Relaxed structures: Mg4In3Ga2

The outermost plane of In on both faces of a (110) film of Mg4In3Ga2 was replaced by Al, Cd or Hg. The film has 18 atoms in its cell. They relaxed, at the in-plane lattice that an earlier step gave it.

A (110) film of Mg4In3Ga2, about 8 Å thick (on the ordered crystal's own axes), relaxed in PBEsol:
18
Lattice="9.3759 -0.0009 0 -1.4918 5.0999 0 0 0 19.7711" pbc="T T F"
In 2.093 0.772 6.531
Ga 4.937 0.33 6.673
Mg 7.652 0.9 6.844
Mg 5.088 3.05 7.208
In 8.117 3.712 7.623
Mg 1.901 3.419 7.896
Ga 3.513 1.205 9.078
In 6.14 0.106 9.459
Mg -0.141 1.342 9.479
Mg 6.533 3.065 10.292
In 0.253 4.301 10.312
Ga 2.88 3.202 10.693
Mg 4.491 0.988 11.875
In 7.652 0.694 12.148
Mg 1.304 1.357 12.563
Mg 8.116 3.506 12.927
Ga 1.456 4.077 13.098
In 4.299 3.635 13.24

A (110) film of Mg4In3Ga2, about 8 Å thick (on the ordered crystal's own axes), with Al for the outermost In, relaxed in PBEsol:
18
Lattice="9.3759 -0.0009 0 -1.4918 5.0999 0 0 0 19.7076" pbc="T T F"
Mg 7.544 0.408 6.941
Mg 1.489 2.542 7.156
Ga 3.491 4.603 7.229
In 8.002 3.35 7.323
Mg 4.898 2.293 7.464
Al 2.455 0.088 7.587
Mg 0.008 0.842 9.368
In 6.236 0.813 9.671
Ga 3.17 3.473 9.702
Ga 3.223 0.934 10.006
In 0.157 3.594 10.036
Mg 6.385 3.565 10.34
Al 3.938 4.319 12.121
Mg 1.495 2.114 12.244
In 7.766 1.056 12.385
Ga 1.41 4.904 12.479
Mg 4.904 1.865 12.552
Mg -1.152 3.999 12.767

A (110) film of Mg4In3Ga2, about 8 Å thick (on the ordered crystal's own axes), with Cd for the outermost In, relaxed in PBEsol:
18
Lattice="9.3759 -0.0009 0 -1.4918 5.0999 0 0 0 19.7076" pbc="T T F"
Mg 7.489 0.265 6.819
Cd 2.004 0.081 6.971
In 7.9 3.089 7.294
Ga 3.289 4.87 7.361
Mg 4.881 2.543 7.582
Mg 1.658 2.712 7.648
Mg 0.019 0.776 9.249
In 6.372 0.881 9.603
Ga 3.133 0.833 9.687
Ga 3.26 3.574 10.02
In 0.021 3.526 10.104
Mg 6.373 3.631 10.458
Mg 4.735 1.695 12.06
Mg 1.512 1.864 12.126
Ga 1.612 4.636 12.347
In 7.868 1.317 12.413
Cd 4.388 4.326 12.737
Mg -1.096 4.142 12.889

A (110) film of Mg4In3Ga2, about 8 Å thick (on the ordered crystal's own axes), with Hg for the outermost In, relaxed in PBEsol:
18
Lattice="9.3759 -0.0009 0 -1.4918 5.0999 0 0 0 19.7076" pbc="T T F"
Mg 7.431 0.276 6.823
Hg 1.929 0.111 6.944
In 7.826 3.098 7.346
Ga 3.231 4.906 7.38
Mg 1.582 2.732 7.517
Mg 4.818 2.572 7.641
Mg 0.035 0.76 9.21
In 6.373 0.896 9.62
Ga 3.187 0.837 9.707
Ga 3.205 3.57 10.001
In 0.02 3.511 10.088
Mg 6.357 3.647 10.497
Mg 1.574 1.835 12.066
Mg 4.811 1.675 12.191
Ga 1.67 4.601 12.328
In 7.943 1.308 12.361
Hg 4.464 4.296 12.763
Mg -1.038 4.131 12.885
